Trigonal NiAgSn6 from first principles

This crystal was built from NiAgSn6 (R-3) by rearranging the Ni and Ag atoms into a pattern of space group P3.

Method
Structure relaxed by r2SCAN in our DFT code. Relaxed separately: PBEsol (our DFT code) and the machine-learned potential PET-OMat-S.

Computing times, on virtual CPUs of a shared AMD EPYC server
Method | k-points | One run
r2SCAN (our DFT code) | 6×6×2 | 2.3 min on 2 CPUs
r2SCAN (VASP) | 6×6×2 | not given
PBEsol (our DFT code) | 6×6×2 | 97 s on 2 CPUs
r2SCAN (our DFT code, second run) | 6×6×2 | 98 s on 8 CPUs
HSE06 (our DFT code) | 6×6×2 | 1.9 min on 16 CPUs
PET-OMat-S | n/a | under 1 s on 1 CPU
One run is the wall time to compute the 24-atom cell from scratch, at fixed geometry with those k-points, plus any analysis of its bands, orbitals and charges, which differs between methods.

The properties listed below are for a state with no moment on Ni. The density of states is a broadened average over interpolated bands, and can be 20% or more from the value at the Fermi level itself. The k-mesh alone can make changes of about 3% in the density of states, so its trend here is hardly resolved.

Structure
Trigonal, P3 (No. 143), with a = 6.433 Å, c = 16.243 Å
Ni 1a (0, 0, 0.0019), 1c (2/3, 1/3, 0.3401), 1a (0, 0, 0.4937)
Ag 1b (1/3, 2/3, 0.6563), 1c (2/3, 1/3, 0.8418), 1b (1/3, 2/3, 0.1667)
Sn 3d (0.0329, 0.3602, 0.4138), 3d (0.2745, 0.0013, 0.7480), 3d (0.3628, 0.0779, 0.0858), 3d (0.3594, 0.2836, 0.5809), 3d (0.2820, 0.3593, 0.9170), 3d (0.3034, 0.2624, 0.2543)

Stability
At 0 K, PET-OMat-S finds no imaginary vibration at the zone centre. In r2SCAN another ordering, of space group R-3, lies 15 meV/atom lower.

Properties
Property | Method and value
Formation energy (eV/atom) | r2SCAN gives 0.115, PBEsol gives −0.028, PET-OMat-S gives 0.006
Volume per atom (Å³) | r2SCAN gives 24.25, PBEsol gives 23.55, PET-OMat-S gives 24.78
Bulk modulus (GPa) | PBEsol gives 64, PET-OMat-S gives 52
Density of states within 0.4 eV of E_F (states/eV per atom) | r2SCAN gives 0.42, PBEsol gives 0.44

It has no band gap in r2SCAN. It has none in HSE06 either.